ZrV3Si8 (Cm)

ZrV3Si8 was built from ZrTi3Si8 (Cm; itself made from TiSi2 by substitution) by replacing Ti by V.

How was it computed?
The geometry is from PBEsol (420 eV cutoff) under symmetry constraints. Single-point runs followed with r2SCAN. Values from the machine-learned potential SevenNet-l3i5 follow a separate relaxation.

Computing times, on virtual CPUs of a shared Intel Xeon (Granite Rapids) server
Method | k-points | One run
PBEsol | 6×6×5 | 3.3 min on 1 CPU
r2SCAN | 6×6×5 | 6.2 min on 1 CPU
SevenNet-l3i5 | n/a | 2.1 s on 1 CPU
One run is the wall time to compute the 12-atom cell from scratch, at fixed geometry with those k-points, plus any analysis of its bands, orbitals and charges, which differs between methods.

The density of states is a broadened average over interpolated bands, and can be 20% or more from the value at the Fermi level itself.

What does the calculation predict?
Method | Formation energy (eV/atom) | Volume per atom (Å³) | Density of states within 0.4 eV of E_F (states/eV per atom)
PBEsol | −0.429 | 13.61 | 0.54
SevenNet-l3i5 | −0.405 | 13.93 | n/a
r2SCAN | n/a | n/a | 0.47

It has no band gap in PBEsol, and the states at the Fermi level are mainly V d.

What is known of its stability?
At 0 K, SevenNet-l3i5 finds it unstable, with imaginary vibration at the zone centre (down to 39i cm⁻¹).

Where are the atoms?
data_ZrV3Si8
_symmetry_space_group_name_H-M 'Cm'
_symmetry_Int_Tables_number 8
_cell_length_a 6.876
_cell_length_b 7.248
_cell_length_c 6.78
_cell_angle_alpha 90
_cell_angle_beta 104.81
_cell_angle_gamma 90
loop_
_atom_site_label
_atom_site_fract_x
_atom_site_fract_y
_atom_site_fract_z
Si1 0.0964 0.2502 0.8942
Si2 0.1347 0 0.1367
Si3 0.2493 0.2533 0.4922
Si4 0.992 0 0.4702
Si5 0.6834 0 0.1337
Si6 0.502 0 0.4929
V1 0.4267 0.2283 0.2052
V2 0.8222 0 0.7885
Zr1 0.3206 0 0.795